Relaxed structures: Mn2HfTeO8

In Mn2HfTeO8, the spins of the Mn atoms were started parallel, alternating in sign from one plane of Mn to the next, or absent. Indices refer to the conventional cell of the ordered crystal (Cmmm). The atoms, the lattice and the sizes of the moments relaxed in each state.

Mn2HfTeO8 (Cmmm), spins ferromagnetic, relaxed in PBEsol (GPAW):
{"group": "Cmmm", "cell": {"a": 6.516, "b": 6.572, "c": 6.237}, "sites": [["Hf", "2b", 0, 0.5, 0], ["Mn", "4k", 0, 0, 0.2472], ["O", "4i", 0, 0.1829, 0], ["O", "4j", 0, 0.1809, 0.5], ["O", "8o", 0.2091, 0.5, 0.2477], ["Te", "2c", 0, 0.5, 0.5]]}

Mn2HfTeO8 (Cmmm), spins ferromagnetic, relaxed in r2SCAN (VASP) (doubtful):
{"group": "Cmmm", "cell": {"a": 6.48, "b": 6.995, "c": 6.069}, "sites": [["Hf", "2b", 0, 0.5, 0], ["Mn", "4k", 0, 0, 0.2474], ["O", "4g", 0.1847, 0, 0], ["O", "4h", 0.1964, 0, 0.5], ["O", "8n", 0, 0.3151, 0.2672], ["Te", "2c", 0, 0.5, 0.5]]}

Mn2HfTeO8 (Cmmm), spins ferromagnetic, relaxed in mBEEF (VASP):
{"group": "Cmmm", "cell": {"a": 6.541, "b": 6.587, "c": 6.206}, "sites": [["Hf", "2b", 0, 0.5, 0], ["Mn", "4k", 0, 0, 0.2443], ["O", "4i", 0, 0.185, 0], ["O", "4j", 0, 0.1815, 0.5], ["O", "8o", 0.2076, 0.5, 0.2469], ["Te", "2c", 0, 0.5, 0.5]]}

Mn2HfTeO8 (Cmmm), spins alternating (001) planes, relaxed in PBEsol (GPAW):
{"group": "Cmmm", "cell": {"a": 6.48, "b": 6.956, "c": 6.07}, "sites": [["Hf", "2b", 0, 0.5, 0], ["Mn", "4k", 0, 0, 0.2472], ["O", "4g", 0.1817, 0, 0], ["O", "4h", 0.1942, 0, 0.5], ["O", "8n", 0, 0.3117, 0.2665], ["Te", "2c", 0, 0.5, 0.5]]}

Mn2HfTeO8 (Cmmm), spins alternating (001) planes, relaxed in r2SCAN (VASP):
{"group": "Cmmm", "cell": {"a": 6.474, "b": 6.991, "c": 6.064}, "sites": [["Hf", "2b", 0, 0.5, 0], ["Mn", "4k", 0, 0, 0.2472], ["O", "4g", 0.1837, 0, 0], ["O", "4h", 0.1963, 0, 0.5], ["O", "8n", 0, 0.3149, 0.267], ["Te", "2c", 0, 0.5, 0.5]]}

Mn2HfTeO8 (Cmmm), spins alternating (001) planes, relaxed in mBEEF (VASP):
{"group": "Cmmm", "cell": {"a": 6.468, "b": 7.104, "c": 6.036}, "sites": [["Hf", "2b", 0, 0.5, 0], ["Mn", "4k", 0, 0, 0.2452], ["O", "4g", 0.184, 0, 0], ["O", "4h", 0.1949, 0, 0.5], ["O", "8n", 0, 0.3179, 0.2665], ["Te", "2c", 0, 0.5, 0.5]]}

Mn2HfTeO8 (Cmmm), no spin, relaxed in PBEsol (GPAW):
{"group": "Cmmm", "cell": {"a": 6.464, "b": 6.5, "c": 6.174}, "sites": [["Hf", "2b", 0, 0.5, 0], ["Mn", "4k", 0, 0, 0.2482], ["O", "4g", 0.1769, 0, 0], ["O", "4h", 0.1787, 0, 0.5], ["O", "8n", 0, 0.2934, 0.2506], ["Te", "2c", 0, 0.5, 0.5]]}

Mn2HfTeO8 (Cmmm), no spin, relaxed in r2SCAN (VASP):
{"group": "Cmmm", "cell": {"a": 6.367, "b": 6.458, "c": 6.168}, "sites": [["Hf", "2b", 0, 0.5, 0], ["Mn", "4k", 0, 0, 0.2473], ["O", "4g", 0.1773, 0, 0], ["O", "4h", 0.194, 0, 0.5], ["O", "8n", 0, 0.3011, 0.2608], ["Te", "2c", 0, 0.5, 0.5]]}

Mn2HfTeO8 (Cmmm), no spin, relaxed in mBEEF (VASP):
{"group": "Cmmm", "cell": {"a": 6.382, "b": 6.475, "c": 6.165}, "sites": [["Hf", "2b", 0, 0.5, 0], ["Mn", "4k", 0, 0, 0.2444], ["O", "4g", 0.1781, 0, 0], ["O", "4h", 0.1949, 0, 0.5], ["O", "8n", 0, 0.3024, 0.26], ["Te", "2c", 0, 0.5, 0.5]]}
